Trigonal In2BSb3 from first principles

This crystal was modelled from In2AlSb3 (P-3m1; itself made from InSb by substitution) by replacing Al by B.

Method
Structure relaxed by PBEsol in the program VASP. Relaxed separately: the machine-learned potential MACE-MPA-0.

Computing times, on virtual CPUs of a shared server
Method | k-points | One run
PBEsol (VASP) | 11×11×4 | 3.4 min on 1 CPU
MACE-MPA-0 | n/a | under 1 s on 1 CPU
One run is the wall time to compute the 6-atom cell from scratch, at fixed geometry with those k-points, plus any analysis of its bands, orbitals and charges, which differs between methods.

The cell's proportions changed by 62% as it relaxed. A machine-learned potential finds that this structure, once disturbed, distorts and gains at least 12 meV per atom. The density of states is a broadened average over interpolated bands, and can be 20% or more from the value at the Fermi level itself.

Structure
The crystal is trigonal (P-3m1). Its primitive cell in extended XYZ format, in Å:
6
Lattice="3.4528 0 0 -1.7264 2.9902 0 0 0 13.5196" pbc="T T T"
B 0 0 0
In 1.726 0.997 9.394
In 0 1.993 4.125
Sb 0 1.993 12.125
Sb 0 0 6.76
Sb 1.726 0.997 1.395

Properties
Property | PBEsol | MACE-MPA-0
Formation energy (eV/atom) | 0.336 | 0.361
Volume per atom (Å³) | 23.26 | 25.26
Bulk modulus (GPa) | n/a | 25
Density of states at E_F (states/eV per atom) | 0.44 | n/a

It has no band gap in PBEsol.

Stability
At 0 K, MACE-MPA-0 finds it unstable, with imaginary vibration in a supercell of 24 atoms (down to 66i cm⁻¹). In PBEsol it is unstable against its elements.